Relaxed structures from a DFT study of interstitial Mg in Al2O3 (R-3c)

They can include metastable forms, forms that only their symmetry keeps from distorting, and reference structures, such as a clean host or a free molecule. Many lattices were held, and may come from another functional.

A supercell with the defect (32 Al, 1 Mg and 48 O atoms, charge +2), relaxed in r2SCAN:
81
Lattice="-4.7539 -8.2341 0 -9.5079 0 0 -4.7539 -2.7447 -8.6536" pbc="T T T"
Al -9.508 -8.25 -8.434
Al -11.899 -4.109 -8.434
Al -7.117 -4.108 -8.434
Al -14.262 -8.233 -8.241
O -8.746 -6.75 -7.658
O -10.983 -5.518 -7.658
O -8.796 -4.197 -7.657
O -8.588 -9.601 -7.569
O -11.139 -8.341 -7.556
O -6.221 -5.476 -7.557
O -13.528 -4.23 -7.568
O -11.163 -2.648 -7.557
O -6.408 -2.635 -7.569
O -13.327 -9.609 -7.526
O -15.92 -8.355 -7.525
O -13.539 -6.735 -7.525
Al -11.885 -6.866 -6.735
Al -7.127 -6.859 -6.735
Al -9.512 -2.742 -6.735
Al -4.754 -2.745 -6.747
Al -9.508 -5.489 -6.602
Al -16.647 -9.601 -6.241
Al -11.885 -9.616 -6.241
Al -14.254 -5.484 -6.241
O -14.99 -9.737 -5.398
O -10.248 -9.739 -5.409
O -12.598 -8.115 -5.399
O -7.869 -8.1 -5.391
O -15.198 -6.852 -5.398
O -10.36 -6.83 -5.447
O -12.587 -5.606 -5.39
O -7.92 -5.559 -5.447
O -10.243 -4.083 -5.448
O -5.459 -4.007 -5.409
O -8.068 -2.765 -5.39
O -12.816 -2.725 -5.409
Al -9.517 -8.298 -4.589
Al -14.262 -8.234 -4.568
Al -11.935 -4.079 -4.589
Al -7.072 -4.093 -4.589
Mg -9.508 -5.489 -4.327
Al -11.944 -6.886 -4.065
Al -7.081 -6.9 -4.065
Al -9.499 -2.681 -4.064
Al -4.754 -2.744 -4.086
O -10.948 -8.214 -3.264
O -6.428 -5.373 -3.263
O -3.818 -4.126 -3.255
O -11.147 -2.879 -3.263
O -6.418 -2.863 -3.255
O -4.026 -1.242 -3.255
O -6.199 -8.254 -3.245
O -13.557 -6.971 -3.245
O -8.773 -6.896 -3.206
O -11.095 -5.42 -3.207
O -8.655 -4.149 -3.207
O -8.768 -1.24 -3.245
Al -4.762 -5.494 -2.413
Al -7.131 -1.363 -2.412
Al -2.368 -1.377 -2.413
Al -9.508 -5.49 -2.051
Al -14.262 -8.234 -1.907
Al -9.504 -8.237 -1.919
Al -11.889 -4.12 -1.918
Al -7.131 -4.112 -1.918
O -12.608 -8.343 -1.085
O -7.853 -8.331 -1.097
O -5.488 -6.749 -1.085
O -12.794 -5.503 -1.097
O -5.477 -4.244 -1.128
O -7.876 -2.638 -1.097
O -3.096 -2.623 -1.129
O -10.428 -1.378 -1.085
O -5.689 -1.37 -1.128
O -10.22 -6.782 -0.997
O -8.033 -5.46 -0.996
O -10.27 -4.229 -0.996
Al -4.754 -2.745 -0.412
Al -11.899 -6.871 -0.22
Al -7.117 -6.87 -0.22
Al -9.508 -2.728 -0.22

A supercell with the defect (64 Al, 1 Mg and 96 O atoms, charge +2), relaxed in r2SCAN:
161
Lattice="9.5079 -5.4894 -4.3268 0 10.9788 -4.3268 9.5079 5.4894 4.3268" pbc="T T T"
O 7.853 5.6 -7.564
O 10.422 6.86 -7.571
Al 9.506 5.487 -6.735
Al 9.517 2.745 -6.26
Al 7.134 6.865 -6.25
Al 11.861 6.858 -6.244
O 8.783 -1.479 -5.411
O 8.57 1.384 -5.405
O 11.156 2.634 -5.412
O 8.792 4.226 -5.416
O 6.192 5.476 -5.398
O 10.959 5.49 -5.403
O 8.773 6.744 -5.401
O 13.528 6.735 -5.44
O 6.397 8.346 -5.411
O 11.141 8.351 -5.412
O 8.582 9.608 -5.405
Al 14.262 8.234 -4.736
Al 9.519 -0.004 -4.567
Al 11.881 4.115 -4.572
Al 7.189 4.15 -4.584
Al 4.752 8.246 -4.567
Al 9.499 8.236 -4.568
Mg 4.754 2.745 -4.327
Al 9.504 -2.743 -4.082
Al 7.189 1.338 -4.071
Al 11.882 1.381 -4.086
Al 9.517 5.497 -4.087
Al 14.264 5.468 -4.109
Al 4.754 5.557 -4.071
Al 2.371 9.6 -4.086
Al 7.131 9.602 -4.082
Al 11.865 9.616 -4.109
Al 16.656 9.619 -4.109
O 10.234 -1.257 -3.251
O 10.227 1.264 -3.253
O 7.838 2.864 -3.256
O 3.108 5.356 -3.256
O 15.023 6.969 -3.322
O 3.3 8.225 -3.253
O 12.786 8.208 -3.322
O 5.479 9.492 -3.251
O 14.977 9.526 -3.322
O 7.858 -2.855 -3.242
O 12.597 -2.859 -3.214
O 5.483 -1.241 -3.249
O 8.056 -0.012 -3.239
O 12.803 0.016 -3.242
O 5.491 1.336 -3.211
O 14.992 1.268 -3.244
O 3.165 2.81 -3.211
O 12.612 2.861 -3.249
O 5.605 4.088 -3.211
O 10.426 4.123 -3.243
O 15.184 4.122 -3.237
O 7.841 5.369 -3.249
O 12.621 5.386 -3.244
O 5.491 6.983 -3.239
O 10.228 6.973 -3.239
O 8.051 8.233 -3.242
O 17.548 8.238 -3.244
O 0.724 9.492 -3.249
O 10.24 9.491 -3.237
O 3.092 11.08 -3.242
O 7.864 11.085 -3.244
O 12.616 11.079 -3.244
O 5.685 12.339 -3.214
Al 7.135 -1.38 -2.394
Al 11.87 -1.354 -2.41
Al 9.512 2.744 -2.404
Al 14.261 2.748 -2.409
Al 16.657 6.848 -2.423
Al 2.375 6.866 -2.404
Al 7.135 6.87 -2.394
Al 11.864 6.853 -2.423
Al 4.745 10.957 -2.41
Al 9.511 10.978 -2.409
Al 14.264 11.001 -2.423
Al 14.262 8.234 -2.272
Al 4.754 2.745 -2.055
Al 4.751 -0.023 -1.905
Al 9.505 0.001 -1.919
Al 14.27 0.022 -1.918
Al 2.359 4.131 -1.905
Al 7.152 4.126 -1.905
Al 11.88 4.109 -1.934
Al 16.64 4.113 -1.923
Al 4.755 8.231 -1.919
Al 9.503 8.235 -1.923
Al 7.146 12.333 -1.918
Al 11.88 12.359 -1.934
O 3.829 -1.379 -1.088
O 13.33 -1.36 -1.113
O 6.4 -0.1 -1.083
O 11.152 -0.106 -1.083
O 15.923 -0.101 -1.085
O 8.776 1.488 -1.09
O 13.536 1.487 -1.076
O 18.291 1.487 -1.078
O 1.467 2.741 -1.083
O 10.964 2.746 -1.085
O 15.716 2.754 -1.074
O 8.787 4.006 -1.088
O 13.525 3.996 -1.089
O 1.645 5.608 -1.088
O 6.394 5.593 -1.083
O 11.175 5.61 -1.078
O 15.907 5.623 -1.072
O 3.831 6.857 -1.09
O 8.589 6.856 -1.084
O 13.41 6.891 -1.117
O 6.404 8.118 -1.078
O 11.177 8.115 -1.071
O 15.85 8.169 -1.117
O 13.524 9.643 -1.117
O 4.023 9.711 -1.083
O 8.789 9.715 -1.074
O 6.213 10.963 -1.085
O 10.96 10.991 -1.089
O 8.781 12.236 -1.076
O 13.532 12.22 -1.078
O 6.419 13.838 -1.113
O 11.157 13.834 -1.085
O 4.039 1.453 -1.005
O 6.23 2.771 -1.005
O 3.993 4.01 -1.005
Al 14.261 5.422 -0.257
Al 11.827 9.641 -0.257
Al 2.359 1.36 -0.218
Al 7.151 1.363 -0.218
Al 11.884 1.377 -0.246
Al 16.644 1.379 -0.241
Al 4.752 5.511 -0.218
Al 9.498 5.482 -0.241
Al 7.134 9.598 -0.241
Al 9.512 13.722 -0.246
Al 9.516 2.743 0.241
Al 14.264 2.733 0.24
Al 7.134 6.864 0.245
Al 9.496 10.983 0.24
Al 11.826 6.829 0.256
Al 4.754 2.745 0.409
O 10.434 1.371 1.078
O 15.187 1.379 1.088
O 7.874 2.628 1.085
O 12.619 2.633 1.084
O 5.487 4.244 1.113
O 10.243 4.235 1.074
O 8.056 5.489 1.075
O 12.823 5.503 1.071
O 10.223 6.753 1.088
O 7.86 8.345 1.084
O 10.446 9.595 1.077
O 7.863 10.861 1.088
O 10.232 12.458 1.084
Al 7.154 4.121 1.917
Al 11.882 4.114 1.923
Al 9.498 8.234 1.933
Al 9.51 5.492 2.408
O 8.594 4.119 3.244
O 11.162 5.379 3.237

A supercell with the defect (32 Al, 1 Mg and 48 O atoms, charge +2), relaxed in HSE06:
81
Lattice="-4.7509 -8.2288 0 -9.5018 0 0 -4.7509 -2.7429 -8.6486" pbc="T T T"
Al -9.502 -8.245 -8.429
Al -11.892 -4.106 -8.429
Al -7.113 -4.105 -8.429
Al -14.253 -8.228 -8.233
O -8.74 -6.745 -7.656
O -10.976 -5.515 -7.655
O -8.791 -4.194 -7.654
O -8.582 -9.594 -7.565
O -11.133 -8.336 -7.552
O -6.218 -5.472 -7.553
O -13.52 -4.227 -7.564
O -11.156 -2.646 -7.553
O -6.404 -2.633 -7.565
O -13.319 -9.603 -7.52
O -15.91 -8.35 -7.52
O -13.53 -6.73 -7.52
Al -11.877 -6.862 -6.732
Al -7.123 -6.854 -6.732
Al -9.507 -2.74 -6.732
Al -4.751 -2.743 -6.745
Al -9.503 -5.485 -6.601
Al -16.637 -9.595 -6.237
Al -11.878 -9.61 -6.237
Al -14.245 -5.481 -6.237
O -14.981 -9.73 -5.395
O -10.242 -9.733 -5.406
O -12.59 -8.11 -5.396
O -7.864 -8.094 -5.387
O -15.188 -6.848 -5.395
O -10.354 -6.827 -5.446
O -12.579 -5.603 -5.387
O -7.915 -5.555 -5.446
O -10.238 -4.079 -5.447
O -5.456 -4.005 -5.407
O -8.064 -2.763 -5.387
O -12.809 -2.722 -5.406
Al -9.511 -8.292 -4.589
Al -14.253 -8.229 -4.566
Al -11.928 -4.076 -4.588
Al -7.068 -4.09 -4.588
Mg -9.502 -5.486 -4.325
Al -11.937 -6.881 -4.062
Al -7.076 -6.896 -4.061
Al -9.493 -2.679 -4.061
Al -4.751 -2.743 -4.084
O -10.941 -8.208 -3.263
O -6.425 -5.369 -3.263
O -3.816 -4.123 -3.254
O -11.14 -2.878 -3.262
O -6.414 -2.861 -3.254
O -4.024 -1.241 -3.254
O -6.196 -8.249 -3.244
O -13.549 -6.967 -3.243
O -8.766 -6.892 -3.203
O -11.09 -5.417 -3.204
O -8.651 -4.144 -3.204
O -8.762 -1.239 -3.243
Al -4.76 -5.49 -2.413
Al -7.126 -1.362 -2.413
Al -2.367 -1.377 -2.413
Al -9.502 -5.486 -2.049
Al -14.253 -8.229 -1.905
Al -9.498 -8.231 -1.917
Al -11.882 -4.117 -1.917
Al -7.127 -4.109 -1.917
O -12.6 -8.338 -1.085
O -7.848 -8.325 -1.097
O -5.485 -6.744 -1.085
O -12.787 -5.499 -1.097
O -5.474 -4.241 -1.129
O -7.872 -2.636 -1.097
O -3.094 -2.621 -1.13
O -10.422 -1.377 -1.085
O -5.686 -1.369 -1.129
O -10.213 -6.778 -0.995
O -8.029 -5.456 -0.994
O -10.264 -4.226 -0.994
Al -4.751 -2.743 -0.417
Al -11.892 -6.866 -0.221
Al -7.112 -6.865 -0.221
Al -9.502 -2.726 -0.221

A supercell with the defect (32 Al, 1 Mg and 48 O atoms, charge +2), relaxed in PBEsol:
81
Lattice="-4.7727 -8.2666 0 -9.5455 0 0 -4.7727 -2.7555 -8.6721" pbc="T T T"
Al -9.546 -8.283 -8.451
Al -11.947 -4.125 -8.451
Al -7.145 -4.124 -8.451
Al -14.319 -8.266 -8.25
O -8.778 -6.775 -7.681
O -11.026 -5.543 -7.681
O -8.833 -4.211 -7.68
O -8.621 -9.638 -7.585
O -11.183 -8.376 -7.571
O -6.244 -5.496 -7.572
O -13.582 -4.247 -7.584
O -11.21 -2.657 -7.572
O -6.435 -2.645 -7.584
O -13.377 -9.648 -7.541
O -15.986 -8.39 -7.54
O -13.593 -6.758 -7.541
Al -11.931 -6.894 -6.753
Al -7.156 -6.885 -6.753
Al -9.551 -2.753 -6.753
Al -4.773 -2.755 -6.764
Al -9.546 -5.51 -6.622
Al -11.932 -9.655 -6.251
Al -16.714 -9.639 -6.251
Al -14.31 -5.505 -6.251
O -10.403 -6.858 -5.463
O -7.951 -5.582 -5.463
O -10.284 -4.098 -5.464
O -15.049 -9.777 -5.411
O -10.288 -9.78 -5.42
O -12.647 -8.146 -5.411
O -7.9 -8.128 -5.402
O -15.26 -6.879 -5.411
O -12.635 -5.63 -5.402
O -5.479 -4.021 -5.42
O -8.103 -2.777 -5.402
O -12.87 -2.734 -5.419
Al -14.319 -8.267 -4.582
Al -9.555 -8.329 -4.603
Al -11.981 -4.095 -4.602
Al -7.101 -4.11 -4.602
Mg -9.546 -5.511 -4.337
Al -11.991 -6.912 -4.071
Al -7.11 -6.927 -4.071
Al -4.773 -2.755 -4.091
Al -9.536 -2.693 -4.07
O -6.222 -8.288 -3.254
O -10.989 -8.245 -3.272
O -13.613 -7 -3.253
O -6.457 -5.392 -3.271
O -3.832 -4.143 -3.262
O -11.192 -2.893 -3.271
O -6.445 -2.876 -3.262
O -8.803 -1.242 -3.253
O -4.043 -1.245 -3.262
O -8.807 -6.924 -3.209
O -11.141 -5.44 -3.21
O -8.689 -4.164 -3.21
Al -4.782 -5.516 -2.422
Al -7.159 -1.367 -2.422
Al -2.377 -1.383 -2.422
Al -9.545 -5.512 -2.051
Al -14.319 -8.266 -1.909
Al -9.541 -8.269 -1.92
Al -11.936 -4.137 -1.92
Al -7.161 -4.128 -1.92
O -12.657 -8.377 -1.089
O -7.882 -8.365 -1.101
O -5.51 -6.774 -1.089
O -12.848 -5.526 -1.101
O -5.499 -4.264 -1.132
O -7.908 -2.645 -1.102
O -3.105 -2.632 -1.133
O -10.471 -1.384 -1.088
O -5.715 -1.374 -1.132
O -10.258 -6.81 -0.993
O -8.065 -5.479 -0.992
O -10.313 -4.247 -0.992
Al -4.773 -2.756 -0.423
Al -11.946 -6.898 -0.222
Al -7.145 -6.897 -0.222
Al -9.546 -2.739 -0.222
